Crystal record: AgZn2TlS4 (I-42m)

This crystal was derived from AgCd2TlS4 (I-42m) by replacing Cd by Zn.

How was it computed?
VASP relaxed the cell in PBEsol, with PBE PAW potentials (S, Zn, Ag, Tl_d), a 450 eV cutoff, Gaussian smearing of 0.02 eV. A copy was also relaxed with the hybrid HSE06 (VASP) and the machine-learned potential MACE-MPA-0.

Computing times, on virtual CPUs of a shared AMD EPYC server
Method | k-points | One run
PBEsol (VASP) | 6×6×6 | 1.9 min on 1 CPU
PBE0 (VASP) | 3×3×3 | 2.4 min on 12 CPUs
HSE06 (VASP) | 3×3×3 | 4.3 min on 16 CPUs
MACE-MPA-0 | n/a | under 1 s on 1 CPU
One run is the wall time to compute the 8-atom cell from scratch, at fixed geometry with those k-points, plus any analysis of its bands, orbitals and charges, which differs between methods. Semilocal runs correct the energies, forces and stresses of HSE06 (VASP) for a coarse k-mesh, and a single run's time leaves them out.

Spin-orbit coupling is left out of the properties listed below, though the crystal holds Tl. The formation energy's elemental references include the S8 molecule. The HSE06 k-mesh is coarse, which can put its gap about 0.05 eV off.

What does the calculation predict?
Property | PBEsol | HSE06 | MACE-MPA-0
Band gap (eV) | 0.39 | 1.53 | n/a
Formation energy (eV/atom) | −0.460 | −0.555 | −0.460
Volume per atom (Å³) | 21.87 | 22.62 | 23.03
Bulk modulus (GPa) | 67 | n/a | 55
Harmonic-mean electron mass (m_e) | 0.072 | 0.164 | n/a
Harmonic-mean hole mass (m_e) | 0.17 | 0.35 | n/a

In PBEsol the gap is direct; the valence edge is mainly S p and Ag d. PBE0 typically makes a semiconductor's gap 0.5 eV too wide. The hybrid PBE0 in the program VASP disagrees on the band gap, giving 2.10 eV.

What is known of its stability?
At 0 K, PBEsol finds no imaginary vibration at the zone centre.

Where are the atoms?
The crystal is tetragonal (I-42m). Its primitive cell in extended XYZ format, in Å:
8
Lattice="-2.7808 2.7808 5.6563 2.7808 -2.7808 5.6563 2.7808 2.7808 -5.6563" pbc="T T T"
S 1.364 -1.364 4.093
S 1.416 1.416 1.563
S -1.364 1.364 4.093
S 1.364 1.364 7.219
Ag 0 0 5.656
Zn 2.781 0 2.828
Zn 0 2.781 2.828
Tl 0 0 0